Crystal record: Sr2RuGaN (P4/mmm)

The starting structure is a calculated one from the Alexandria database (agm001623665).

Our DFT code relaxed the cell in r2SCAN, with our DFT code's soft PAW datasets, plane waves to 500 eV, Gaussian smearing of 0.1 eV. A copy was also relaxed with PBEsol (our DFT code).

Computing times, on virtual CPUs of a shared AMD EPYC server
Method | k-points | One run
r2SCAN (our DFT code) | 8×8×11 | 47 s on 1 CPU
r2SCAN (VASP) | 8×8×11 | not given
PBEsol (our DFT code) | 8×8×11 | 32 s on 1 CPU
r2SCAN+SOC (VASP) | 8×8×11 | not given
r2SCAN (our DFT code, second run) | 8×8×11 | 26 s on 1 CPU
HSE06 (our DFT code) | 7×7×9 | 76 s on 4 CPUs
PBEsol+DMFT (w2dynamics) | 12×8×8 | not given
One run is the wall time to compute the 5-atom cell from scratch, at fixed geometry with those k-points, plus any analysis of its bands, orbitals and charges, which differs between methods. DMFT's k-points and times are for primitive cells, which can have fewer atoms, and one run covers its bands and all the iterations of its loop.

The plasma energy is the unscreened one, from the bands' slopes on the Fermi surface, which was sampled on a fine grid of its own, and not on the k-mesh. It is not the plasmon's energy, which is shifted by transitions between bands. Among metals that have been measured, Drude fits to optical data mostly come within 10% of such values for simple and noble metals. They are up to about 40% lower for transition metals and their compounds, and lower still for strongly correlated ones. The mean over directions is a root mean square. The product ρλ of resistivity and mean free path follows from the Fermi surface alone, which was sampled on a fine grid of its own, and not on the k-mesh. It assumes one mean free path λ for all electrons, and gives neither ρ nor λ by itself. The smaller it is, the less resistivity a thin film's or wire's surfaces add. As a guide to real films it is rough: among metals that have been measured, fits to resistivity against thickness match it for some, and are larger for most, at times tenfold. The mean over directions is a harmonic one.

data_Sr2RuGaN
_symmetry_space_group_name_H-M 'P4/mmm'
_symmetry_Int_Tables_number 123
_cell_length_a 5.374
_cell_length_b 5.374
_cell_length_c 3.804
_cell_angle_alpha 90
_cell_angle_beta 90
_cell_angle_gamma 90
loop_
_atom_site_label
_atom_site_fract_x
_atom_site_fract_y
_atom_site_fract_z
N1 0 0 0.5
Ga1 0.5 0.5 0
Sr1 0 0.5 0.5
Ru1 0 0 0

Property | Method and value
Formation energy (eV/atom) | r2SCAN gives −0.441, PBEsol gives −0.405
Volume per atom (Å³) | r2SCAN gives 21.97, PBEsol gives 21.24
Drude plasma energy (mean over directions), in eV | r2SCAN gives 4.55, PBEsol gives 4.36
Resistivity times mean free path, ρλ (mean over directions), in 10⁻¹⁶ Ω m² | r2SCAN gives 15.9, PBEsol gives 16.8

It has no band gap in r2SCAN, and the states at the Fermi level are mainly Ga p and Ru d. It has none in HSE06 either. Local-orbital LDA in the program SIESTA disagrees on the formation energy, giving −0.651 eV/atom. The machine-learned potential SevenNet-l3i5 disagrees on the formation energy, giving −0.284 eV/atom. Dynamical mean-field theory (PBEsol+DMFT in w2dynamics; U = 4.8 eV and J = 0.62 eV on Ru d; a static U of 6 eV on N p) describes the paramagnet at 600 K. Such results depend on U and J, and some true Mott insulators stay metals. The paramagnet is a Fermi liquid. It has a mass enhancement of 1.1 and no large unscreened d moment.

At 0 K, PBEsol finds it unstable, with imaginary vibration at the zone centre (down to 27i cm⁻¹).